Relaxed structures: Sb2SeTe2

In Sb2SeTe2, one Se atom in 8 was replaced by As, Br or Bi. All runs used one cell of 40 atoms, in which the atoms and the lattice relaxed.

Sb2SeTe2 (Pnma), relaxed in PBEsol:
{"group": "Pnma", "cell": {"a": 9.538, "b": 6.039, "c": 11.56}, "sites": [["Sb", "4c", 0.0981, 0.75, 0.2396], ["Sb", "4c", 0.1569, 0.75, 0.5888], ["Se", "4c", 0.2052, 0.25, 0.8936], ["Te", "4c", 0.0674, 0.25, 0.1869], ["Te", "4c", 0.1207, 0.25, 0.583]]}

Sb2SeTe2 (Pnma), relaxed in r2SCAN:
{"group": "Pnma", "cell": {"a": 9.733, "b": 6.114, "c": 12.149}, "sites": [["Sb", "4c", 0.1134, 0.75, 0.2549], ["Sb", "4c", 0.1637, 0.75, 0.5868], ["Se", "4c", 0.1984, 0.25, 0.9044], ["Te", "4c", 0.0866, 0.25, 0.2043], ["Te", "4c", 0.1167, 0.25, 0.5916]]}

Sb2SeTe2 (Pnma), relaxed in r2SCANh:
{"group": "Pnma", "cell": {"a": 9.908, "b": 6.082, "c": 11.982}, "sites": [["Sb", "4c", 0.1067, 0.75, 0.253], ["Sb", "4c", 0.1642, 0.75, 0.588], ["Se", "4c", 0.2055, 0.25, 0.9019], ["Te", "4c", 0.0894, 0.25, 0.2048], ["Te", "4c", 0.1147, 0.25, 0.5916]]}

Sb2SeTe2 (Pnma), relaxed in HSE06:
{"group": "Pnma", "cell": {"a": 9.909, "b": 6.069, "c": 11.97}, "sites": [["Sb", "4c", 0.1093, 0.25, 0.2525], ["Sb", "4c", 0.1615, 0.25, 0.5877], ["Se", "4c", 0.2048, 0.75, 0.9031], ["Te", "4c", 0.0927, 0.75, 0.2058], ["Te", "4c", 0.1127, 0.75, 0.5932]]}

As substituting for Se in Sb2SeTe2 (Pnma), 1 in 8, spin-polarized, relaxed in PBEsol:
40
Lattice="-9.1303 6.0233 -0.0048 9.1303 6.0233 0.0048 -0.0066 6.0233 -12.1019" pbc="T T T"
Sb -2.975 7.529 -11.194
Te -3.448 10.537 -11.143
Te 5.683 10.544 -11.138
Sb -3.121 13.553 -11.096
Se 1.616 10.452 -10.929
Se -7.514 10.63 -10.934
Te -0.65 7.529 -9.555
Te -0.719 13.553 -9.565
Sb -5.641 10.555 -9.151
Sb 3.489 10.527 -9.146
Sb -1.095 10.534 -9.015
Sb 8.035 10.547 -9.011
Te 3.84 13.553 -8.682
Te 3.922 7.529 -8.5
Se -2.954 10.526 -7.222
Se 6.176 10.555 -7.217
Sb 1.511 13.553 -7.075
Te 1.122 4.517 -7.045
Sb 1.48 7.529 -7.01
Te 1.122 10.541 -7.045
Sb -1.472 4.519 -5.061
Te -1.139 7.529 -5.058
Sb -1.472 10.539 -5.061
Te -1.138 13.553 -5.09
Se -6.181 7.529 -4.904
Se 2.917 7.529 -4.837
Te -3.879 4.512 -3.525
Te -3.879 10.546 -3.525
Sb -8.069 7.529 -3.107
Sb -3.504 7.529 -2.975
Sb 1.058 7.529 -3.04
Sb 5.73 7.529 -2.934
Te 0.571 4.499 -2.435
Te 0.571 10.559 -2.435
Se -1.655 7.529 -1.167
As 7.687 7.529 -1.209
Sb -6.072 4.512 -1.013
Sb 3.058 4.523 -1.008
Te -5.715 7.529 -1.002
Te 3.438 7.529 -0.987

As substituting for Se in Sb2SeTe2 (Pnma), 1 in 8, spin-polarized, relaxed in r2SCAN:
40
Lattice="-9.669 6.1052 -0.007 9.669 6.1052 0.007 -0.01 6.1052 -12.2237" pbc="T T T"
Sb -3.229 7.632 -11.202
Sb -3.272 13.737 -11.164
Se -7.803 10.688 -11.073
Te -3.713 10.686 -11.128
Se 1.866 10.681 -11.066
Te 5.956 10.682 -11.121
Te -0.83 7.632 -9.704
Te -0.88 13.737 -9.675
Sb -5.966 10.679 -9.262
Sb 3.703 10.689 -9.255
Sb -1.138 10.673 -9.08
Sb 8.531 10.695 -9.073
Te 3.967 13.737 -8.658
Te 3.972 7.632 -8.631
Se -2.967 10.671 -7.263
Se 6.702 10.698 -7.256
Te 1.121 4.581 -7.234
Sb 1.566 7.632 -7.161
Te 1.121 10.682 -7.234
Sb 1.585 13.737 -7.166
Sb -1.579 4.583 -5.07
Sb -1.579 10.68 -5.07
Se -6.72 7.632 -4.971
Te -1.145 7.632 -4.989
Se 2.937 7.632 -4.96
Te -1.139 13.737 -5.003
Te -3.956 4.578 -3.553
Te -3.956 10.685 -3.553
Sb -8.556 7.632 -3.147
Sb 1.127 7.632 -3.128
Sb -3.696 7.632 -2.962
Sb 5.975 7.632 -2.983
Te 0.809 4.574 -2.506
Te 0.809 10.69 -2.506
As 7.883 7.632 -1.172
Sb 3.228 4.582 -1.051
Te -5.971 7.632 -1.122
Se -1.879 7.632 -1.134
Te 3.689 7.632 -1.135
Sb 3.228 10.681 -1.051

As substituting for Se in Sb2SeTe2 (Pnma), 1 in 8, spin-polarized, relaxed in r2SCANh (doubtful: it relaxed to a cell whose proportions differ from the given one's by over 8%):
40
Lattice="-9.8847 6.0753 -0.0105 9.8847 6.0753 0.0105 -0.0148 6.0753 -12.0367" pbc="T T T"
Sb -3.317 7.594 -10.993
Te -3.815 10.633 -10.958
Sb -3.332 13.669 -10.98
Se -7.886 10.63 -10.874
Se 1.999 10.634 -10.864
Te 6.07 10.63 -10.948
Te -0.889 7.594 -9.552
Te -0.92 13.669 -9.541
Sb -6.018 10.626 -9.099
Sb 3.866 10.637 -9.088
Sb -1.086 10.623 -8.972
Sb 8.799 10.641 -8.961
Te 4.031 7.594 -8.498
Te 4.037 13.669 -8.51
Se -2.943 10.627 -7.185
Se 6.942 10.636 -7.174
Te 1.125 4.558 -7.13
Sb 1.604 7.594 -7.071
Te 1.125 10.63 -7.13
Sb 1.624 13.669 -7.069
Sb -1.616 4.56 -4.977
Sb -1.616 10.628 -4.977
Se -6.966 7.594 -4.856
Te -1.148 7.594 -4.911
Te -1.138 13.669 -4.925
Se 2.908 7.594 -4.848
Te -4.013 4.557 -3.496
Te -4.013 10.631 -3.496
Sb -8.836 7.594 -3.07
Sb 1.064 7.594 -3.052
Sb 6 7.594 -2.97
Sb -3.861 7.594 -2.948
Te 0.851 4.553 -2.455
Te 0.851 10.635 -2.455
Se -2.006 7.594 -1.16
As 7.936 7.594 -1.191
Sb 3.296 4.559 -1.059
Te -6.083 7.594 -1.112
Te 3.785 7.594 -1.122
Sb 3.296 10.629 -1.059

As substituting for Se in Sb2SeTe2 (Pnma), 1 in 8, spin-polarized, relaxed in HSE06 (doubtful: it relaxed to a cell whose proportions differ from the given one's by over 8%):
40
Lattice="-9.8935 6.0626 -0.0088 9.8935 6.0626 0.0088 -0.0126 6.0626 -11.9988" pbc="T T T"
Sb 6.546 13.641 -10.956
Te -3.836 10.61 -10.907
Te 6.058 10.609 -10.898
Sb -3.364 13.641 -10.945
Se -7.889 10.611 -10.843
Se 2.005 10.608 -10.834
Te -0.908 7.578 -9.533
Te -0.945 13.641 -9.507
Sb -6.037 10.605 -9.053
Sb -1.098 10.6 -8.959
Sb 3.856 10.614 -9.044
Sb 8.795 10.619 -8.95
Te 4.014 7.578 -8.468
Te 4.015 13.641 -8.483
Se -2.942 10.6 -7.159
Te 1.11 4.549 -7.123
Te 1.11 10.608 -7.123
Se 6.952 10.619 -7.15
Sb 1.579 7.578 -7.048
Sb 1.597 13.641 -7.046
Sb -1.592 4.551 -4.964
Sb -1.592 10.605 -4.964
Te -1.128 7.578 -4.878
Te -1.126 13.641 -4.894
Se -6.98 7.578 -4.843
Se 2.911 7.578 -4.841
Te -3.991 4.55 -3.482
Te -3.991 10.607 -3.482
Sb -8.833 7.578 -3.043
Sb 1.085 7.578 -3.029
Sb 6.019 7.578 -2.984
Sb -3.847 7.578 -2.949
Te 0.879 4.544 -2.448
Te 0.879 10.612 -2.448
As 7.945 7.578 -1.191
Sb 3.328 4.549 -1.051
Te -6.071 7.578 -1.125
Se -2.01 7.578 -1.145
Te 3.809 7.578 -1.13
Sb 3.328 10.607 -1.051

Br substituting for Se in Sb2SeTe2 (Pnma), 1 in 8, relaxed in PBEsol:
40
Lattice="-9.1091 6.0711 0.0002 9.1091 6.0711 -0.0002 0.0011 6.0711 -11.9342" pbc="T T T"
Te -3.331 10.615 -10.995
Te 5.778 10.633 -10.996
Sb -3.154 13.66 -10.872
Se -7.345 10.454 -10.742
Se 1.764 10.795 -10.742
Sb 5.755 13.66 -10.618
Te -0.569 13.66 -9.558
Te -0.632 7.589 -9.504
Sb -5.47 10.621 -8.97
Sb 3.639 10.628 -8.971
Sb -0.915 10.632 -8.905
Sb 8.194 10.617 -8.906
Te 3.865 7.589 -8.46
Te -5.001 7.589 -8.234
Sb 1.314 7.589 -7.098
Se 6.312 10.597 -7.136
Se -2.797 10.652 -7.136
Sb 1.256 13.66 -6.972
Te 1.223 4.555 -6.888
Te 1.223 10.623 -6.888
Te -1.153 13.66 -5.089
Te -1.181 7.589 -5.037
Sb -1.385 4.555 -4.912
Sb -1.385 10.623 -4.912
Se -6.259 7.589 -4.842
Se 2.816 7.589 -4.789
Te -3.952 4.568 -3.593
Te -3.952 10.61 -3.593
Sb -8.111 7.589 -3.05
Sb 5.235 7.589 -3.137
Sb 0.938 7.589 -3.011
Sb -3.601 7.589 -2.926
Te 0.657 4.549 -2.419
Te 0.657 10.629 -2.419
Br 7.296 7.589 -1.314
Se -1.72 7.589 -1.159
Sb 3.18 4.548 -1.026
Sb -5.929 4.558 -1.025
Te -5.741 7.589 -0.913
Te 3.392 7.589 -0.927

Br substituting for Se in Sb2SeTe2 (Pnma), 1 in 8, relaxed in r2SCAN:
40
Lattice="-9.5475 6.1586 -0.004 9.5475 6.1586 0.004 -0.0043 6.1586 -12.1881" pbc="T T T"
Te -3.591 10.771 -11.133
Te 5.956 10.784 -11.129
Sb -3.216 13.857 -11.087
Se -7.652 10.674 -11.036
Se 1.896 10.881 -11.032
Sb -3.51 7.698 -10.696
Te -0.742 13.857 -9.703
Te -0.886 7.698 -9.599
Sb -5.79 10.771 -9.245
Sb 3.757 10.784 -9.241
Sb -1.032 10.774 -9.041
Sb 8.516 10.781 -9.037
Te 3.915 7.698 -8.692
Te 4.162 13.857 -8.561
Se -2.891 10.824 -7.253
Te 1.176 4.619 -7.156
Sb 1.502 7.698 -7.187
Se 6.657 10.731 -7.249
Te 1.176 10.778 -7.156
Sb 1.192 13.857 -6.971
Sb -1.52 4.643 -5.053
Sb -1.52 10.753 -5.053
Te -1.071 13.857 -5.11
Se -6.659 7.698 -4.983
Te -1.156 7.698 -5.036
Se 2.89 7.698 -4.945
Te -3.928 4.624 -3.555
Te -3.928 10.773 -3.555
Sb -8.389 7.698 -3.079
Sb 1.061 7.698 -3.124
Sb 5.633 7.698 -3.127
Sb -3.673 7.698 -2.959
Te 0.833 4.612 -2.548
Te 0.833 10.784 -2.548
Br 7.613 7.698 -1.395
Sb -6.312 4.623 -1.073
Sb 3.235 4.614 -1.069
Te -5.948 7.698 -1.098
Se -1.858 7.698 -1.131
Te 3.635 7.698 -1.121

Br substituting for Se in Sb2SeTe2 (Pnma), 1 in 8, relaxed in HSE06:
40
Lattice="-9.7812 6.1163 -0.0068 9.7812 6.1163 0.0068 -0.008 6.1163 -11.9943" pbc="T T T"
Te -3.75 10.697 -10.933
Te 6.031 10.71 -10.926
Sb -3.3 13.762 -10.905
Se -7.768 10.6 -10.835
Se 2.013 10.807 -10.828
Sb -3.621 7.645 -10.526
Te -0.828 13.762 -9.557
Te -1.038 7.645 -9.388
Sb -5.91 10.695 -9.043
Sb -1.043 10.7 -8.964
Sb 3.871 10.712 -9.036
Sb 8.738 10.707 -8.957
Te 3.962 7.645 -8.545
Te 4.254 13.762 -8.421
Se 6.889 10.633 -7.164
Se -2.893 10.774 -7.171
Te 1.142 4.589 -7.098
Sb 1.55 7.645 -7.058
Te 1.142 10.702 -7.098
Sb 1.203 13.762 -6.84
Sb -1.549 4.62 -4.977
Sb -1.549 10.67 -4.977
Te -1.009 13.762 -4.988
Se -6.892 7.645 -4.873
Te -1.124 7.645 -4.934
Se 2.888 7.645 -4.83
Te -3.959 4.589 -3.489
Te -3.959 10.702 -3.489
Sb 5.754 7.645 -3.128
Sb -8.615 7.645 -2.966
Sb -3.816 7.645 -2.958
Sb 1.048 7.645 -3.022
Te 0.923 4.58 -2.521
Te 0.923 10.71 -2.521
Br 7.729 7.645 -1.416
Sb -6.453 4.585 -1.062
Sb 3.328 4.589 -1.055
Te -6.037 7.645 -1.109
Se -1.988 7.645 -1.144
Te 3.77 7.645 -1.141

Bi substituting for Se in Sb2SeTe2 (Pnma), 1 in 8, relaxed in PBEsol:
40
Lattice="-8.6149 6.0212 0.0037 8.6149 6.0212 -0.0037 0.0031 6.0212 -12.6089" pbc="T T T"
Te 5.447 10.541 -11.652
Te -3.168 10.533 -11.648
Sb -2.945 13.548 -11.575
Sb -2.819 7.527 -11.532
Se 1.309 10.278 -11.482
Se -7.305 10.796 -11.479
Te -0.648 13.548 -9.881
Te -0.666 7.527 -9.677
Sb 3.191 10.474 -9.688
Sb -5.424 10.601 -9.684
Te 3.44 13.548 -9.424
Sb 7.493 10.521 -9.246
Sb -1.122 10.553 -9.242
Te 3.745 7.527 -8.957
Se 5.598 10.51 -7.464
Se -3.017 10.564 -7.46
Sb 1.47 13.548 -7.385
Te 1.137 4.509 -7.3
Te 1.137 10.544 -7.3
Sb 1.427 7.527 -7.204
Sb -1.449 4.515 -5.353
Se -5.464 7.527 -5.352
Sb -1.449 10.538 -5.353
Te -1.127 13.548 -5.384
Te -1.152 7.527 -5.322
Se 2.915 7.527 -5.057
Sb -7.355 7.527 -3.565
Te -3.613 4.5 -3.464
Te -3.613 10.553 -3.464
Sb 1.031 7.527 -3.261
Sb 5.547 7.527 -2.99
Sb -3.187 7.527 -2.942
Te 0.404 4.409 -2.561
Te 0.404 10.644 -2.561
Bi -0.772 1.505 -1.087
Se -1.37 7.527 -1.099
Sb 2.828 4.52 -1.007
Te -5.466 7.527 -1.046
Te 3.229 7.527 -1.019
Sb 2.828 10.533 -1.007

Bi substituting for Se in Sb2SeTe2 (Pnma), 1 in 8, relaxed in r2SCAN:
40
Lattice="-9.3154 6.0958 0.0051 9.3154 6.0958 -0.0051 0.0053 6.0958 -12.6274" pbc="T T T"
Sb -3.148 13.716 -11.577
Sb -3.045 7.62 -11.528
Se 1.639 10.62 -11.496
Se -7.676 10.715 -11.491
Te -3.558 10.663 -11.528
Te 5.758 10.672 -11.533
Te -0.881 13.716 -9.901
Te -0.88 7.62 -9.712
Sb -5.838 10.678 -9.67
Sb 3.477 10.657 -9.675
Sb 8.11 10.666 -9.253
Sb -1.206 10.669 -9.248
Te 3.774 13.716 -9.168
Te 3.82 7.62 -9.001
Te 1.107 4.568 -7.449
Se 6.28 10.646 -7.435
Se -3.036 10.689 -7.43
Te 1.107 10.672 -7.449
Sb 1.562 13.716 -7.444
Sb 1.543 7.62 -7.321
Sb -1.561 4.58 -5.289
Se -6.242 7.62 -5.318
Sb -1.561 10.66 -5.289
Te -1.106 13.716 -5.273
Te -1.137 7.62 -5.17
Se 2.971 7.62 -5.148
Te -3.792 4.562 -3.564
Te -3.792 10.678 -3.564
Sb -8.05 7.62 -3.47
Sb 1.18 7.62 -3.287
Sb 5.965 7.62 -3.064
Sb -3.453 7.62 -2.979
Te 0.676 4.531 -2.591
Te 0.676 10.709 -2.591
Te -5.799 7.62 -1.167
Te 3.605 7.62 -1.195
Bi -1.136 1.524 -1.107
Se -1.681 7.62 -1.101
Sb 3.06 4.58 -1.032
Sb 3.06 10.66 -1.032
